Relaxed structures: CrAu3

Biaxial strain was applied to CrAu3 in the (001) plane. Positive strain is tensile. The atoms and the rest of the lattice relaxed, so that the only stress is the imposed one.

CrAu3 (Pm-3m), spin-polarized, relaxed in LDA (our DFT code):
{"group": "Pm-3m", "cell": {"a": 4.004}, "sites": [["Au", "3c", 0, 0.5, 0.5], ["Cr", "1a", 0, 0, 0]]}

CrAu3 (Pm-3m), -2% biaxial strain in the (001) plane, spin-polarized, relaxed in PBEsol (VASP) (doubtful):
{"group": "P4/mmm", "cell": {"a": 3.961, "c": 4.17}, "sites": [["Au", "1c", 0.5, 0.5, 0], ["Au", "2e", 0, 0.5, 0.5], ["Cr", "1a", 0, 0, 0]]}

CrAu3 (Pm-3m), -2% biaxial strain in the (001) plane, spin-polarized, relaxed in LDA (our DFT code) (doubtful):
{"group": "P4/mmm", "cell": {"a": 3.924, "c": 4.137}, "sites": [["Au", "1c", 0.5, 0.5, 0], ["Au", "2e", 0, 0.5, 0.5], ["Cr", "1a", 0, 0, 0]]}

CrAu3 (Pm-3m), -2% biaxial strain in the (001) plane, spin-polarized, relaxed in r2SCAN (our DFT code) (doubtful):
{"group": "P4/mmm", "cell": {"a": 4.008, "c": 4.215}, "sites": [["Au", "1c", 0.5, 0.5, 0], ["Au", "2e", 0, 0.5, 0.5], ["Cr", "1a", 0, 0, 0]]}

CrAu3 (Pm-3m), -1% biaxial strain in the (001) plane, spin-polarized, relaxed in PBEsol (VASP):
{"group": "P4/mmm", "cell": {"a": 4.001, "c": 4.105}, "sites": [["Au", "1c", 0.5, 0.5, 0], ["Au", "2e", 0, 0.5, 0.5], ["Cr", "1a", 0, 0, 0]]}

CrAu3 (Pm-3m), -1% biaxial strain in the (001) plane, spin-polarized, relaxed in LDA (our DFT code):
{"group": "P4/mmm", "cell": {"a": 3.964, "c": 4.069}, "sites": [["Au", "1c", 0.5, 0.5, 0], ["Au", "2e", 0, 0.5, 0.5], ["Cr", "1a", 0, 0, 0]]}

CrAu3 (Pm-3m), -1% biaxial strain in the (001) plane, spin-polarized, relaxed in r2SCAN (our DFT code):
{"group": "P4/mmm", "cell": {"a": 4.048, "c": 4.151}, "sites": [["Au", "1c", 0.5, 0.5, 0], ["Au", "2e", 0, 0.5, 0.5], ["Cr", "1a", 0, 0, 0]]}

CrAu3 (Pm-3m), +1% biaxial strain in the (001) plane, spin-polarized, relaxed in PBEsol (VASP) (doubtful):
{"group": "P4/mmm", "cell": {"a": 4.082, "c": 3.979}, "sites": [["Au", "1c", 0.5, 0.5, 0], ["Au", "2e", 0, 0.5, 0.5], ["Cr", "1a", 0, 0, 0]]}

CrAu3 (Pm-3m), +1% biaxial strain in the (001) plane, spin-polarized, relaxed in LDA (our DFT code) (doubtful):
{"group": "P4/mmm", "cell": {"a": 4.044, "c": 3.94}, "sites": [["Au", "1c", 0.5, 0.5, 0], ["Au", "2e", 0, 0.5, 0.5], ["Cr", "1a", 0, 0, 0]]}

CrAu3 (Pm-3m), +1% biaxial strain in the (001) plane, spin-polarized, relaxed in r2SCAN (our DFT code) (doubtful):
{"group": "P4/mmm", "cell": {"a": 4.13, "c": 4.029}, "sites": [["Au", "1c", 0.5, 0.5, 0], ["Au", "2e", 0, 0.5, 0.5], ["Cr", "1a", 0, 0, 0]]}

CrAu3 (Pm-3m), +2% biaxial strain in the (001) plane, spin-polarized, relaxed in PBEsol (VASP):
{"group": "P4/mmm", "cell": {"a": 4.122, "c": 3.917}, "sites": [["Au", "1c", 0.5, 0.5, 0], ["Au", "2e", 0, 0.5, 0.5], ["Cr", "1a", 0, 0, 0]]}

CrAu3 (Pm-3m), +2% biaxial strain in the (001) plane, spin-polarized, relaxed in LDA (our DFT code):
{"group": "P4/mmm", "cell": {"a": 4.084, "c": 3.874}, "sites": [["Au", "1c", 0.5, 0.5, 0], ["Au", "2e", 0, 0.5, 0.5], ["Cr", "1a", 0, 0, 0]]}

CrAu3 (Pm-3m), +2% biaxial strain in the (001) plane, spin-polarized, relaxed in r2SCAN (our DFT code):
{"group": "P4/mmm", "cell": {"a": 4.171, "c": 3.968}, "sites": [["Au", "1c", 0.5, 0.5, 0], ["Au", "2e", 0, 0.5, 0.5], ["Cr", "1a", 0, 0, 0]]}

CrAu3 (Pm-3m), +2% biaxial strain in the (001) plane, other dimensions held, spin-polarized, relaxed in PBEsol (VASP):
{"group": "P4/mmm", "cell": {"a": 4.122, "c": 4.042}, "sites": [["Au", "1c", 0.5, 0.5, 0], ["Au", "2e", 0, 0.5, 0.5], ["Cr", "1a", 0, 0, 0]]}

CrAu3 (Pm-3m), +2% biaxial strain in the (001) plane, other dimensions held, spin-polarized, relaxed in LDA (our DFT code):
{"group": "P4/mmm", "cell": {"a": 4.084, "c": 4.004}, "sites": [["Au", "1c", 0.5, 0.5, 0], ["Au", "2e", 0, 0.5, 0.5], ["Cr", "1a", 0, 0, 0]]}

CrAu3 (Pm-3m), +2% biaxial strain in the (001) plane, other dimensions held, spin-polarized, relaxed in r2SCAN (our DFT code):
{"group": "P4/mmm", "cell": {"a": 4.171, "c": 4.089}, "sites": [["Au", "1c", 0.5, 0.5, 0], ["Au", "2e", 0, 0.5, 0.5], ["Cr", "1a", 0, 0, 0]]}
